Hexagonal SrCuBi from first principles

The starting structure is a calculated one from the Alexandria database (agm002208947).

Method
We optimised the atoms and lattice with plane-wave r2SCAN in our DFT code, keeping the symmetry. We then ran RPA@r2SCAN (VASP) on the result. For comparison we relaxed it with the hybrid HSE06 (our DFT code) and PBEsol (our DFT code).

Computing times, on virtual CPUs of a shared AMD EPYC server
Method | k-points | One run
r2SCAN (our DFT code) | 9×9×8 | 37 s on 1 CPU
r2SCAN (GPAW) | 9×9×8 | not given
PBEsol (our DFT code) | 9×9×8 | 24 s on 1 CPU
rSCAN (GPAW) | 9×9×8 | not given
MS-PBEl (VASP) | 9×9×8 | not given
HSE06 (our DFT code) | 9×9×8 | 1.7 min on 4 CPUs
RPA@r2SCAN (VASP) | n/a | not given
One run is the wall time to compute the 3-atom cell from scratch, at fixed geometry with those k-points, plus any analysis of its bands, orbitals and charges, which differs between methods. The RPA's time for a cell covers about twenty starts of its program, on the primitive cell and several k-meshes, which count as one run.

The RPA's numerical error is about 5 meV per atom in a crystal with a clear gap and 15 in one without, or at times three times that, so it doesn't resolve smaller differences. HSE06 tends to make a metal's bands too wide and its moments too large, so a GGA is often nearer to measurement. The density of states is a broadened average over interpolated bands, and can be 20% or more from the value at the Fermi level itself.

Structure
The crystal is hexagonal (P-6m2). Its primitive cell in extended XYZ format, in Å:
3
Lattice="4.5786 0 0 -2.2893 3.9652 0 0 0 4.6393" pbc="T T T"
Cu 0 2.643 2.32
Sr 0 0 0
Bi 2.289 1.322 2.32

Stability
At 0 K, PBEsol finds no imaginary vibration at the zone centre.

Properties
Property | Method and value
Formation energy (eV/atom) | r2SCAN gives −0.605, HSE06 gives −0.640, PBEsol gives −0.500, RPA@r2SCAN gives −0.630
Volume per atom (Å³) | r2SCAN gives 28.08, HSE06 gives 28.42, PBEsol gives 27.20
Bulk modulus (GPa) | r2SCAN gives 47, HSE06 gives 43, PBEsol gives 47
Density of states at E_F (states/eV per atom) | r2SCAN gives 0.22, HSE06 gives 0.12, PBEsol gives 0.28
Shear modulus (GPa) | r2SCAN gives 28, HSE06 gives 27, PBEsol gives 28
Debye temperature from elasticity (K) | r2SCAN gives 217, HSE06 gives 213, PBEsol gives 213
Highest phonon at Γ (cm⁻¹) | HSE06 gives 162, PBEsol gives 177

It has no band gap in r2SCAN. It has none in HSE06 either.

Experiment
A sample of this composition has been made, with a cell that fits P63/mmc (Eisenmann et al., 1974).